Cubic BaSrCd4 from first principles

BaSrCd4 was derived from BaSrMg4 (F-43m) by replacing Mg by Cd.

The geometry is from PBEsol (GPAW, 550 eV cutoff) under symmetry constraints. Values from the machine-learned potential MACE-MPA-0, r2SCAN (VASP) and MS-B86bl (VASP) follow a separate relaxation.

Computing times, on virtual CPUs of a shared Intel Xeon server
Method | k-points | One run
PBEsol (GPAW) | 7×7×7 | 70 s on 2 CPUs
r2SCAN (VASP) | 7×7×7 | not given
MS-B86bl (VASP) | 7×7×7 | not given
MACE-MPA-0 | n/a | under 1 s on 1 CPU
One run is the wall time to compute the 6-atom cell from scratch, at fixed geometry with those k-points, plus any analysis of its bands, orbitals and charges, which differs between methods.

MS-B86bl is a meta-GGA “made simple”, meant for molecules on metals. The density of states is a broadened average over interpolated bands, and can be 20% or more from the value at the Fermi level itself.

Formation energy (eV/atom): PBEsol gives −0.296, MACE-MPA-0 gives −0.292, r2SCAN gives −0.325, MS-B86bl gives −0.305
Volume per atom (Å³): PBEsol gives 27.59, MACE-MPA-0 gives 30.34, r2SCAN gives 29.15, MS-B86bl gives 29.56
Bulk modulus (GPa): PBEsol gives 38, MACE-MPA-0 gives 22
Density of states at E_F (states/eV per atom): PBEsol gives 0.74, r2SCAN gives 0.73, MS-B86bl gives 0.75
Shear modulus (GPa): PBEsol gives 18, MACE-MPA-0 gives 11
Debye temperature from elasticity (K): PBEsol gives 179, MACE-MPA-0 gives 144
Highest phonon at Γ (cm⁻¹): PBEsol gives 130, MACE-MPA-0 gives 95

It has no band gap in PBEsol.

At 0 K, PBEsol finds no imaginary vibration at the zone centre.

The crystal is cubic (F-43m). Its primitive cell in POSCAR format:
BaSrCd4
1.0
0 4.3583 4.3583
4.3583 0 4.3583
4.3583 4.3583 0
Cd Sr Ba
4 1 1
Direct
0.375 0.8749 0.375
0.375 0.375 0.8749
0.375 0.375 0.375
0.8749 0.375 0.375
0.75 0.75 0.75
0 0 0